Relaxed structures: PdSnSe4

One point defect at a time was put into PdSnSe4: Se vacancy (next to 1 Pd and 2 Sn); Sn-on-Se antisite (next to 1 Pd and 2 Sn); Sn vacancy. The perfect cell has 36 atoms. Its lattice was held, and the atoms relaxed.

A neutral Se vacancy (next to 1 Pd and 2 Sn) in PdSnSe4 (C2/m), 36-atom cell, relaxed in r2SCAN+D3(BJ):
35
Lattice="-5.7656 -4.5654 -6.3082 -5.5751 4.7529 6.3408 -5.5743 7.0217 -6.4129" pbc="T T T"
Se -11.316 3.518 -10.431
Sn -9.295 2.008 -9.57
Se -9.48 2.763 -7.073
Pd -7.581 1.245 -6.374
Pd -5.574 7.008 -6.404
Pd -13.122 7.132 -6.395
Pd -9.368 7.069 -6.406
Se -5.694 -0.327 -5.688
Se -9.523 -0.227 -5.689
Se -11.269 5.524 -5.699
Se -7.479 5.512 -5.68
Se -15.057 5.637 -5.658
Se -13.026 8.315 -4.152
Se -9.412 8.256 -4.163
Se -3.765 2.32 -4.114
Se -7.525 2.382 -4.103
Se -11.312 2.586 -3.733
Sn -7.614 6.641 -3.251
Sn -5.671 0.638 -3.203
Sn -9.487 0.768 -3.186
Sn -11.246 6.471 -3.214
Se -3.782 -1.045 -2.261
Se -9.293 4.796 -2.279
Se -13.248 4.862 -2.268
Se -7.609 -0.982 -2.25
Se -7.39 7.39 -0.754
Se -1.887 1.534 -0.669
Se -5.647 1.611 -0.703
Se -11.222 7.476 -0.75
Se -9.408 1.658 -0.647
Pd -5.575 5.868 -0.072
Pd -9.335 5.935 -0.045
Se -7.439 4.4 0.63
Sn -7.428 5.395 3.133
Se -5.6 3.631 4.089

A neutral Se vacancy (next to 1 Pd and 2 Sn) in PdSnSe4 (C2/m), 36-atom cell, relaxed in rVV10:
35
Lattice="-5.9145 -4.5091 -6.427 -5.7251 4.7016 6.4604 -5.7241 7.0352 -6.6007" pbc="T T T"
Se -11.614 3.603 -10.695
Sn -9.554 2.03 -9.804
Se -9.729 2.832 -7.242
Pd -5.724 7.014 -6.595
Pd -13.472 7.147 -6.583
Pd -9.616 7.083 -6.594
Pd -7.78 1.279 -6.526
Se -11.569 5.515 -5.876
Se -7.679 5.484 -5.875
Se -15.457 5.613 -5.852
Se -5.843 -0.319 -5.81
Se -9.781 -0.21 -5.838
Se -13.392 8.345 -4.285
Se -9.643 8.283 -4.296
Se -3.856 2.394 -4.222
Se -7.731 2.458 -4.211
Se -11.611 2.636 -3.899
Sn -7.805 6.608 -3.365
Sn -5.819 0.688 -3.267
Sn -9.725 0.783 -3.253
Sn -11.545 6.487 -3.321
Se -9.559 4.738 -2.357
Se -3.893 -1.062 -2.31
Se -7.797 -0.997 -2.299
Se -13.583 4.805 -2.345
Se -7.589 7.403 -0.804
Se -11.521 7.487 -0.78
Se -1.934 1.565 -0.675
Se -9.659 1.692 -0.652
Se -5.796 1.654 -0.694
Pd -9.584 5.915 -0.077
Pd -5.725 5.87 -0.08
Se -7.629 4.362 0.6
Sn -7.638 5.355 3.185
Se -5.751 3.551 4.155

A neutral Sn-on-Se antisite (next to 1 Pd and 2 Sn) in PdSnSe4 (C2/m), 36-atom cell, relaxed in r2SCAN+D3(BJ):
36
Lattice="-5.7656 -4.5654 -6.3082 -5.5751 4.7529 6.3408 -5.5743 7.0217 -6.4129" pbc="T T T"
Se -11.314 3.599 -10.446
Sn -9.365 1.974 -9.597
Se -9.488 2.761 -7.067
Pd -7.567 1.264 -6.384
Pd -5.765 -4.549 -6.291
Se -11.268 5.617 -5.772
Se -5.694 -0.308 -5.728
Se -7.438 5.486 -5.684
Se -15.099 5.613 -5.662
Se -9.457 -0.23 -5.609
Se -9.375 8.241 -4.163
Se -13.063 8.302 -4.153
Se -7.492 2.422 -4.076
Se -3.796 2.361 -4.087
Se -11.313 2.57 -3.9
Sn -11.246 6.5 -3.266
Sn -7.546 6.605 -3.277
Sn -5.672 0.554 -3.211
Sn -9.485 0.814 -3.127
Se -9.304 4.787 -2.282
Se -13.237 4.852 -2.271
Se -7.635 -0.973 -2.232
Se -3.755 -1.037 -2.243
Sn -5.609 4.163 -2.183
Se -5.645 1.774 -0.817
Se -11.222 7.489 -0.787
Se -7.383 7.387 -0.748
Se -1.855 1.59 -0.648
Se -9.438 1.716 -0.626
Pd -9.348 5.955 -0.054
Pd -7.594 0.147 0.007
Pd -3.746 0.083 -0.004
Pd -5.576 5.826 0.003
Se -7.504 4.398 0.71
Sn -7.427 5.441 3.192
Se -5.6 3.664 4.09

A neutral Sn-on-Se antisite (next to 1 Pd and 2 Sn) in PdSnSe4 (C2/m), 36-atom cell, relaxed in rVV10:
36
Lattice="-5.9145 -4.5091 -6.427 -5.7251 4.7016 6.4604 -5.7241 7.0352 -6.6007" pbc="T T T"
Se -11.612 3.715 -10.727
Sn -9.625 2.036 -9.818
Se -9.723 2.861 -7.212
Pd -7.763 1.306 -6.535
Pd -5.914 -4.493 -6.417
Pd -11.639 1.352 -6.442
Se -5.843 -0.309 -5.883
Se -7.638 5.475 -5.878
Se -15.499 5.605 -5.855
Se -11.568 5.584 -5.943
Se -9.72 -0.199 -5.761
Se -13.417 8.333 -4.302
Se -9.619 8.271 -4.313
Se -3.898 2.423 -4.185
Se -7.688 2.485 -4.174
Se -11.611 2.631 -4.007
Sn -11.545 6.51 -3.367
Sn -7.734 6.612 -3.379
Sn -5.822 0.53 -3.292
Sn -9.727 0.819 -3.2
Se -9.559 4.742 -2.36
Se -3.85 -1.091 -2.285
Se -7.841 -1.025 -2.274
Sn -5.759 4.16 -2.284
Se -13.582 4.809 -2.348
Se -5.795 1.747 -0.812
Se -7.594 7.433 -0.774
Se -11.521 7.514 -0.819
Se -1.913 1.617 -0.661
Se -9.678 1.745 -0.639
Pd -9.6 5.943 -0.086
Pd -7.79 0.13 0.004
Pd -3.85 0.065 -0.007
Se -7.689 4.375 0.677
Sn -7.635 5.391 3.238
Se -5.75 3.582 4.155

A neutral Sn vacancy in PdSnSe4 (C2/m), 36-atom cell, relaxed in r2SCAN+D3(BJ):
{"group": "P-1", "cell": {"a": 9.689, "b": 9.689, "c": 11.023, "alpha": 112.31, "beta": 102.87, "gamma": 108.35}, "sites": [["Pd", "2i", 0.0966, 0.3215, 0.741], ["Pd", "2i", 0.2489, 0.0035, 0.2526], ["Pd", "2i", 0.4161, 0.6732, 0.7428], ["Se", "2i", 0.0156, 0.72, 0.0833], ["Se", "2i", 0.0787, 0.5334, 0.2902], ["Se", "2i", 0.0917, 0.1536, 0.1999], ["Se", "2i", 0.1361, 0.9607, 0.4289], ["Se", "2i", 0.2023, 0.381, 0.5657], ["Se", "2i", 0.2369, 0.8021, 0.7002], ["Se", "2i", 0.2434, 0.1542, 0.7608], ["Se", "2i", 0.3589, 0.5881, 0.9214], ["Se", "2i", 0.3686, 0.0347, 0.0761], ["Se", "2i", 0.4249, 0.8681, 0.2954], ["Se", "2i", 0.4445, 0.4628, 0.1572], ["Se", "2i", 0.4728, 0.2892, 0.4311], ["Sn", "1g", 0, 0.5, 0.5], ["Sn", "2i", 0.1712, 0.1396, 0.9739], ["Sn", "2i", 0.3296, 0.8317, 0.4939]]}

A neutral Sn vacancy in PdSnSe4 (C2/m), 36-atom cell, relaxed in rVV10:
{"group": "P-1", "cell": {"a": 9.829, "b": 9.829, "c": 11.217, "alpha": 102.15, "beta": 113.83, "gamma": 107.38}, "sites": [["Pd", "2i", 0.1469, 0.4183, 0.7432], ["Pd", "2i", 0.1736, 0.929, 0.2565], ["Pd", "2i", 0.4973, 0.7507, 0.7486], ["Se", "2i", 0.0139, 0.6047, 0.7577], ["Se", "2i", 0.0367, 0.103, 0.2983], ["Se", "2i", 0.0664, 0.3332, 0.9252], ["Se", "2i", 0.1376, 0.8129, 0.4347], ["Se", "2i", 0.2039, 0.0404, 0.0734], ["Se", "2i", 0.2062, 0.53, 0.5703], ["Se", "2i", 0.2131, 0.6902, 0.1589], ["Se", "2i", 0.294, 0.241, 0.7165], ["Se", "2i", 0.3633, 0.425, 0.2911], ["Se", "2i", 0.3852, 0.9506, 0.7962], ["Se", "2i", 0.4382, 0.6346, 0.92], ["Se", "2i", 0.4626, 0.138, 0.4311], ["Sn", "1b", 0, 0, 0.5], ["Sn", "2i", 0.3049, 0.833, 0.9761], ["Sn", "2i", 0.3415, 0.3365, 0.5107]]}
